Relaxed structures: SrRuO3

Biaxial strain was applied to SrRuO3 in the (110) plane. Positive strain is tensile. The atoms and the rest of the lattice relaxed, so that the only stress is the imposed one.

SrRuO3 (I4/mcm), -1% biaxial strain in the (110) plane, spin-polarized, relaxed in r2SCAN:
{"group": "Fmmm", "cell": {"a": 7.721, "b": 7.851, "c": 7.897}, "sites": [["O", "8f", 0.25, 0.25, 0.25], ["O", "8g", 0.2068, 0, 0.5], ["O", "8h", 0, 0.2057, 0], ["Ru", "8e", 0.25, 0.25, 0], ["Sr", "8i", 0, 0, 0.2495]]}

SrRuO3 (I4/mcm), -1% biaxial strain in the (110) plane, spin-polarized, relaxed in PBEsol:
{"group": "Fmmm", "cell": {"a": 7.677, "b": 7.813, "c": 7.824}, "sites": [["O", "8f", 0.25, 0.25, 0.25], ["O", "8g", 0.2038, 0, 0], ["O", "8h", 0, 0.203, 0.5], ["Ru", "8e", 0.25, 0.25, 0], ["Sr", "8i", 0, 0, 0.2505]]}

SrRuO3 (I4/mcm), -1% biaxial strain in the (110) plane, spin-polarized, relaxed in HSE06:
{"group": "Fmmm", "cell": {"a": 7.685, "b": 7.823, "c": 7.852}, "sites": [["O", "8f", 0.25, 0.25, 0.25], ["O", "8g", 0.2079, 0, 0.5], ["O", "8h", 0, 0.2093, 0], ["Ru", "8e", 0.25, 0.25, 0], ["Sr", "8i", 0, 0, 0.2485]]}

SrRuO3 (I4/mcm), -0.5% biaxial strain in the (110) plane, spin-polarized, relaxed in r2SCAN:
{"group": "Fmmm", "cell": {"a": 7.76, "b": 7.825, "c": 7.937}, "sites": [["O", "8f", 0.25, 0.25, 0.25], ["O", "8g", 0.2061, 0, 0.5], ["O", "8h", 0, 0.2056, 0], ["Ru", "8e", 0.25, 0.25, 0], ["Sr", "8i", 0, 0, 0.2497]]}

SrRuO3 (I4/mcm), -0.5% biaxial strain in the (110) plane, spin-polarized, relaxed in PBEsol:
{"group": "Fmmm", "cell": {"a": 7.716, "b": 7.783, "c": 7.864}, "sites": [["O", "8f", 0.25, 0.25, 0.25], ["O", "8g", 0.2035, 0, 0], ["O", "8h", 0, 0.2031, 0.5], ["Ru", "8e", 0.25, 0.25, 0], ["Sr", "8i", 0, 0, 0.2502]]}

SrRuO3 (I4/mcm), -0.5% biaxial strain in the (110) plane, spin-polarized, relaxed in HSE06:
{"group": "Fmmm", "cell": {"a": 7.724, "b": 7.786, "c": 7.891}, "sites": [["O", "8f", 0.25, 0.25, 0.25], ["O", "8g", 0.2098, 0, 0.5], ["O", "8h", 0, 0.2093, 0], ["Ru", "8e", 0.25, 0.25, 0], ["Sr", "8i", 0, 0, 0.2498]]}

SrRuO3 (I4/mcm), +0.5% biaxial strain in the (110) plane, spin-polarized, relaxed in HSE06:
{"group": "Fmmm", "cell": {"a": 7.748, "b": 7.802, "c": 7.971}, "sites": [["O", "8f", 0.25, 0.25, 0.25], ["O", "8g", 0.2066, 0, 0.5], ["O", "8h", 0, 0.2088, 0], ["Ru", "8e", 0.25, 0.25, 0], ["Sr", "8i", 0, 0, 0.2488]]}

SrRuO3 (I4/mcm), +1% biaxial strain in the (110) plane, spin-polarized, relaxed in HSE06:
{"group": "Fmmm", "cell": {"a": 7.729, "b": 7.841, "c": 8.01}, "sites": [["O", "8f", 0.25, 0.25, 0.25], ["O", "8g", 0.2066, 0, 0], ["O", "8h", 0, 0.2083, 0.5], ["Ru", "8e", 0.25, 0.25, 0], ["Sr", "8i", 0, 0, 0.2515]]}

SrRuO3 (I4/mcm), +1% biaxial strain in the (110) plane, other dimensions held, spin-polarized, relaxed in r2SCAN:
{"group": "Fmmm", "cell": {"a": 7.799, "b": 7.877, "c": 8.056}, "sites": [["O", "8f", 0.25, 0.25, 0.25], ["O", "8g", 0.2059, 0, 0.5], ["O", "8h", 0, 0.2054, 0], ["Ru", "8e", 0.25, 0.25, 0], ["Sr", "8i", 0, 0, 0.2497]]}

SrRuO3 (I4/mcm), +1% biaxial strain in the (110) plane, other dimensions held, spin-polarized, relaxed in PBEsol:
{"group": "Fmmm", "cell": {"a": 7.754, "b": 7.832, "c": 7.982}, "sites": [["O", "8f", 0.25, 0.25, 0.25], ["O", "8g", 0.2036, 0, 0], ["O", "8h", 0, 0.2031, 0.5], ["Ru", "8e", 0.25, 0.25, 0], ["Sr", "8i", 0, 0, 0.2503]]}

SrRuO3 (I4/mcm), +1% biaxial strain in the (110) plane, other dimensions held, spin-polarized, relaxed in HSE06:
{"group": "Fmmm", "cell": {"a": 7.763, "b": 7.841, "c": 8.01}, "sites": [["O", "8f", 0.25, 0.25, 0.25], ["O", "8g", 0.2071, 0, 0], ["O", "8h", 0, 0.2091, 0.5], ["Ru", "8e", 0.25, 0.25, 0], ["Sr", "8i", 0, 0, 0.2513]]}
